Relaxed structures: ZrO2

Films of ZrO2 with (010) faces were cut to different thicknesses. Each has the bulk's composition, and bare surfaces. The in-plane lattice was held at the bulk's, and all atoms relaxed.

The (010) surface of ZrO2 (P21/c), 13.1 Å film, relaxed in PBE:
30
Lattice="5.3784 0 0 -0.873 5.1159 0 0 0 25.6457" pbc="T T F"
Zr 3.706 3.668 6.778
O 0.056 4.569 6.873
O 2.264 2.408 7.554
O 4.805 2.337 7.754
O 2.738 4.889 7.915
Zr 0.936 3.671 8.558
Zr 3.525 1.46 9.18
O 1.756 0.337 9.704
O -0.37 2.824 10.192
O 2.299 2.832 10.243
O 4.459 0.334 10.629
Zr 0.859 1.401 11.261
Zr 3.613 3.697 11.756
O -0.003 4.773 12.393
O 2.16 2.292 12.77
O 4.849 2.292 12.876
O 2.686 4.773 13.252
Zr 0.924 3.697 13.89
Zr 3.548 1.401 14.384
O 1.77 0.334 15.017
O -0.39 2.832 15.402
O 2.32 2.824 15.454
O 4.445 0.337 15.941
Zr 0.836 1.46 16.466
Zr 3.626 3.671 17.087
O 0.048 4.889 17.731
O 2.116 2.337 17.892
O 4.953 2.408 18.092
O 2.745 4.569 18.772
Zr 1.017 3.668 18.868
